Relaxed structures: Fe3Si

In Fe3Si, every Fe atom was replaced by Cr, Ni or Cu. Each began in the structure of Fe3Si, and the atoms and the lattice relaxed within its symmetry.

Cu3Si (Fm-3m), unstable to distortion according to a learned potential, relaxed in PBEsol (VASP):
{"group": "Fm-3m", "cell": {"a": 5.709}, "sites": [["Cu", "4b", 0, 0, 0.5], ["Cu", "8c", 0.25, 0.25, 0.25], ["Si", "4a", 0, 0, 0]]}
